Relaxed structures: La3HfBi5

In La3HfBi5, one La atom in 12 was replaced by Sr, Y or Zr. All runs used one cell of 36 atoms, in which the atoms and the lattice relaxed.

La3HfBi5 (P63/mcm), relaxed in r2SCAN:
{"group": "P6_3/mcm", "cell": {"a": 9.863, "c": 6.57}, "sites": [["Bi", "4d", "1/3", "2/3", 0], ["Bi", "6g", 0, 0.2568, 0.75], ["Hf", "2b", 0, 0, 0], ["La", "6g", 0, 0.3806, 0.25]]}

La3HfBi5 (P63/mcm), relaxed in PBEsol:
{"group": "P6_3/mcm", "cell": {"a": 9.712, "c": 6.456}, "sites": [["Bi", "4d", "1/3", "2/3", 0], ["Bi", "6g", 0, 0.261, 0.75], ["Hf", "2b", 0, 0, 0], ["La", "6g", 0, 0.3813, 0.25]]}

La3HfBi5 (P63/mcm), relaxed in HSE06:
{"group": "P6_3/mcm", "cell": {"a": 9.818, "c": 6.546}, "sites": [["Bi", "4d", "1/3", "2/3", 0], ["Bi", "6g", 0, 0.2581, 0.75], ["Hf", "2b", 0, 0, 0], ["La", "6g", 0, 0.3803, 0.25]]}

Sr substituting for La in La3HfBi5 (P63/mcm), 1 in 12, relaxed in r2SCAN:
{"group": "Amm2", "cell": {"a": 13.171, "b": 17.104, "c": 9.86}, "sites": [["Bi", "2a", 0, 0, 0.7418], ["Bi", "2b", 0.5, 0, 0.7462], ["Bi", "4c", 0.2476, 0, 0.2554], ["Bi", "4d", 0, 0.128, 0.1279], ["Bi", "4e", 0.5, 0.1291, 0.1261], ["Bi", "8f", 0.1252, 0.1672, 0.5008], ["Bi", "8f", 0.2499, 0.1278, 0.8713], ["Bi", "8f", 0.374, 0.1683, 0.5013], ["Hf", "4c", 0.1243, 0, 0.9982], ["Hf", "4c", 0.3754, 0, 0.0023], ["La", "2a", 0, 0, 0.3805], ["La", "4c", 0.2515, 0, 0.618], ["La", "4d", 0, 0.1904, 0.8099], ["La", "4e", 0.5, 0.1904, 0.8084], ["La", "8f", 0.2506, 0.1894, 0.1907], ["Sr", "2b", 0.5, 0, 0.3823]]}

Sr substituting for La in La3HfBi5 (P63/mcm), 1 in 12, relaxed in PBEsol:
{"group": "Amm2", "cell": {"a": 12.95, "b": 16.833, "c": 9.712}, "sites": [["Bi", "2a", 0, 0, 0.7381], ["Bi", "2b", 0.5, 0, 0.7417], ["Bi", "4c", 0.2476, 0, 0.2593], ["Bi", "4d", 0, 0.1299, 0.13], ["Bi", "4e", 0.5, 0.1312, 0.1287], ["Bi", "8f", 0.1251, 0.1671, 0.5009], ["Bi", "8f", 0.25, 0.1299, 0.8694], ["Bi", "8f", 0.3744, 0.1682, 0.501], ["Hf", "4c", 0.1243, 0, 0.9983], ["Hf", "4c", 0.3753, 0, 0.0019], ["La", "2a", 0, 0, 0.3814], ["La", "4c", 0.2512, 0, 0.6173], ["La", "4d", 0, 0.1908, 0.8098], ["La", "4e", 0.5, 0.1906, 0.8081], ["La", "8f", 0.2503, 0.1898, 0.1911], ["Sr", "2b", 0.5, 0, 0.3821]]}

Sr substituting for La in La3HfBi5 (P63/mcm), 1 in 12, relaxed in HSE06:
{"group": "Amm2", "cell": {"a": 13.123, "b": 17.022, "c": 9.817}, "sites": [["Bi", "2a", 0, 0, 0.7404], ["Bi", "2b", 0.5, 0, 0.7448], ["Bi", "4c", 0.2477, 0, 0.2566], ["Bi", "4d", 0, 0.1286, 0.1285], ["Bi", "4e", 0.5, 0.1299, 0.1268], ["Bi", "8f", 0.1252, 0.1672, 0.5009], ["Bi", "8f", 0.25, 0.1285, 0.8706], ["Bi", "8f", 0.374, 0.1684, 0.5014], ["Hf", "4c", 0.1243, 0, 0.9981], ["Hf", "4c", 0.3753, 0, 0.0021], ["La", "2a", 0, 0, 0.3801], ["La", "4c", 0.2514, 0, 0.6181], ["La", "4d", 0, 0.1903, 0.8102], ["La", "4e", 0.5, 0.1902, 0.8085], ["La", "8f", 0.2505, 0.1893, 0.1907], ["Sr", "2b", 0.5, 0, 0.3822]]}

Y substituting for La in La3HfBi5 (P63/mcm), 1 in 12, relaxed in r2SCAN:
{"group": "Amm2", "cell": {"a": 13.122, "b": 17.033, "c": 9.841}, "sites": [["Bi", "2a", 0, 0, 0.7439], ["Bi", "2b", 0.5, 0, 0.7422], ["Bi", "4c", 0.2507, 0, 0.2577], ["Bi", "4d", 0, 0.1284, 0.1289], ["Bi", "4e", 0.5, 0.1277, 0.1342], ["Bi", "8f", 0.1253, 0.1664, 0.4996], ["Bi", "8f", 0.2505, 0.1286, 0.8713], ["Bi", "8f", 0.3771, 0.1636, 0.4977], ["Hf", "4c", 0.1258, 0, 0.0001], ["Hf", "4c", 0.3756, 0, 0.0017], ["La", "2a", 0, 0, 0.3815], ["La", "4c", 0.2523, 0, 0.6182], ["La", "4d", 0, 0.1904, 0.81], ["La", "4e", 0.5, 0.1901, 0.8124], ["La", "8f", 0.2501, 0.1911, 0.1893], ["Y", "2b", 0.5, 0, 0.3747]]}

Y substituting for La in La3HfBi5 (P63/mcm), 1 in 12, relaxed in PBEsol:
{"group": "Amm2", "cell": {"a": 12.902, "b": 16.791, "c": 9.683}, "sites": [["Bi", "2a", 0, 0, 0.7394], ["Bi", "2b", 0.5, 0, 0.7366], ["Bi", "4c", 0.251, 0, 0.2614], ["Bi", "4d", 0, 0.1305, 0.131], ["Bi", "4e", 0.5, 0.1297, 0.1364], ["Bi", "8f", 0.1253, 0.1664, 0.4995], ["Bi", "8f", 0.2504, 0.1304, 0.8693], ["Bi", "8f", 0.3767, 0.1639, 0.4981], ["Hf", "4c", 0.1257, 0, 0.0002], ["Hf", "4c", 0.3758, 0, 0.0011], ["La", "2a", 0, 0, 0.3819], ["La", "4c", 0.2516, 0, 0.6176], ["La", "4d", 0, 0.1907, 0.8095], ["La", "4e", 0.5, 0.1904, 0.8124], ["La", "8f", 0.2501, 0.1915, 0.1896], ["Y", "2b", 0.5, 0, 0.3771]]}

Y substituting for La in La3HfBi5 (P63/mcm), 1 in 12, relaxed in HSE06:
{"group": "Amm2", "cell": {"a": 13.079, "b": 16.959, "c": 9.792}, "sites": [["Bi", "2a", 0, 0, 0.7404], ["Bi", "2b", 0.5, 0, 0.7421], ["Bi", "4c", 0.2493, 0, 0.2587], ["Bi", "4d", 0, 0.1281, 0.1354], ["Bi", "4e", 0.5, 0.1291, 0.1296], ["Bi", "8f", 0.123, 0.1638, 0.4979], ["Bi", "8f", 0.2496, 0.1292, 0.8705], ["Bi", "8f", 0.3747, 0.1664, 0.4995], ["Hf", "4c", 0.1245, 0, 0.0013], ["Hf", "4c", 0.3744, 0, 0], ["La", "2b", 0.5, 0, 0.381], ["La", "4c", 0.248, 0, 0.6183], ["La", "4d", 0, 0.19, 0.8129], ["La", "4e", 0.5, 0.1903, 0.8101], ["La", "8f", 0.2499, 0.191, 0.1891], ["Y", "2a", 0, 0, 0.376]]}

Zr substituting for La in La3HfBi5 (P63/mcm), 1 in 12, relaxed in r2SCAN:
{"group": "Amm2", "cell": {"a": 13.054, "b": 16.986, "c": 9.827}, "sites": [["Bi", "2a", 0, 0, 0.7447], ["Bi", "2b", 0.5, 0, 0.738], ["Bi", "4c", 0.2554, 0, 0.2602], ["Bi", "4d", 0, 0.1282, 0.1304], ["Bi", "4e", 0.5, 0.1263, 0.143], ["Bi", "8f", 0.1252, 0.1656, 0.499], ["Bi", "8f", 0.2515, 0.1297, 0.871], ["Bi", "8f", 0.3795, 0.16, 0.4928], ["Hf", "4c", 0.1277, 0, 0.0005], ["Hf", "4c", 0.3763, 0, 0.0011], ["La", "2a", 0, 0, 0.3827], ["La", "4c", 0.2531, 0, 0.6182], ["La", "4d", 0, 0.1904, 0.8107], ["La", "4e", 0.5, 0.1891, 0.8135], ["La", "8f", 0.2495, 0.1923, 0.1886], ["Zr", "2b", 0.5, 0, 0.3739]]}

Zr substituting for La in La3HfBi5 (P63/mcm), 1 in 12, relaxed in PBEsol:
{"group": "Amm2", "cell": {"a": 12.849, "b": 16.764, "c": 9.657}, "sites": [["Bi", "2a", 0, 0, 0.7401], ["Bi", "2b", 0.5, 0, 0.731], ["Bi", "4c", 0.2561, 0, 0.2636], ["Bi", "4d", 0, 0.1303, 0.1318], ["Bi", "4e", 0.5, 0.1277, 0.1452], ["Bi", "8f", 0.1253, 0.1658, 0.4984], ["Bi", "8f", 0.2509, 0.1314, 0.8688], ["Bi", "8f", 0.3787, 0.1604, 0.4944], ["Hf", "4c", 0.1276, 0, 0.0006], ["Hf", "4c", 0.3765, 0, 0.9997], ["La", "2a", 0, 0, 0.3823], ["La", "4c", 0.2518, 0, 0.6177], ["La", "4d", 0, 0.1907, 0.8094], ["La", "4e", 0.5, 0.1895, 0.8151], ["La", "8f", 0.25, 0.1926, 0.1885], ["Zr", "2b", 0.5, 0, 0.3795]]}

Zr substituting for La in La3HfBi5 (P63/mcm), 1 in 12, relaxed in HSE06:
{"group": "Amm2", "cell": {"a": 13.008, "b": 16.92, "c": 9.771}, "sites": [["Bi", "2a", 0, 0, 0.7346], ["Bi", "2b", 0.5, 0, 0.743], ["Bi", "4c", 0.2441, 0, 0.2611], ["Bi", "4d", 0, 0.126, 0.1453], ["Bi", "4e", 0.5, 0.1289, 0.1309], ["Bi", "8f", 0.1206, 0.1601, 0.4931], ["Bi", "8f", 0.2487, 0.1304, 0.8702], ["Bi", "8f", 0.3748, 0.1656, 0.4986], ["Hf", "4c", 0.1237, 0, 0.9999], ["Hf", "4c", 0.3721, 0, 0.0005], ["La", "2b", 0.5, 0, 0.3822], ["La", "4c", 0.2474, 0, 0.6183], ["La", "4d", 0, 0.189, 0.8145], ["La", "4e", 0.5, 0.1902, 0.8104], ["La", "8f", 0.2503, 0.1922, 0.1883], ["Zr", "2a", 0, 0, 0.3771]]}
